Relaxed structures: Ga5AlAs6

In Ga5AlAs6, every As atom was replaced by N or P. Each began in the structure of Ga5AlAs6, and the atoms and the lattice relaxed within its symmetry.

Ga5AlAs6 (P3m1), relaxed in PBE (VASP):
{"group": "P3m1", "cell": {"a": 4.065, "c": 19.891}, "sites": [["Al", "1a", 0, 0, 0.1664], ["As", "1a", 0, 0, 0.2912], ["As", "1a", 0, 0, 0.7917], ["As", "1b", "1/3", "2/3", 0.1256], ["As", "1b", "1/3", "2/3", 0.6249], ["As", "1c", "2/3", "1/3", 0.4582], ["As", "1c", "2/3", "1/3", 0.9585], ["Ga", "1a", 0, 0, 0.6666], ["Ga", "1b", "1/3", "2/3", 0.0003], ["Ga", "1b", "1/3", "2/3", 0.4998], ["Ga", "1c", "2/3", "1/3", 0.3332], ["Ga", "1c", "2/3", "1/3", 0.8334]]}

Ga5AlP6 (P3m1), relaxed in PBE (VASP):
{"group": "P3m1", "cell": {"a": 3.894, "c": 19.062}, "sites": [["Al", "1a", 0, 0, 0.1666], ["Ga", "1a", 0, 0, 0.6666], ["Ga", "1b", "1/3", "2/3", 0], ["Ga", "1b", "1/3", "2/3", 0.4999], ["Ga", "1c", "2/3", "1/3", 0.3334], ["Ga", "1c", "2/3", "1/3", 0.8333], ["P", "1a", 0, 0, 0.2915], ["P", "1a", 0, 0, 0.7916], ["P", "1b", "1/3", "2/3", 0.1254], ["P", "1b", "1/3", "2/3", 0.625], ["P", "1c", "2/3", "1/3", 0.4584], ["P", "1c", "2/3", "1/3", 0.9583]]}

Ga5AlP6 (P3m1), held on the lattice of Ga5AlAs6, relaxed in PBE (VASP):
{"group": "P3m1", "cell": {"a": 4.066, "c": 19.881}, "sites": [["Al", "1a", 0, 0, 0.1666], ["Ga", "1a", 0, 0, 0.6666], ["Ga", "1b", "1/3", "2/3", 0.0004], ["Ga", "1b", "1/3", "2/3", 0.4997], ["Ga", "1c", "2/3", "1/3", 0.3331], ["Ga", "1c", "2/3", "1/3", 0.8335], ["P", "1a", 0, 0, 0.291], ["P", "1a", 0, 0, 0.7917], ["P", "1b", "1/3", "2/3", 0.1259], ["P", "1b", "1/3", "2/3", 0.6249], ["P", "1c", "2/3", "1/3", 0.4581], ["P", "1c", "2/3", "1/3", 0.9586]]}
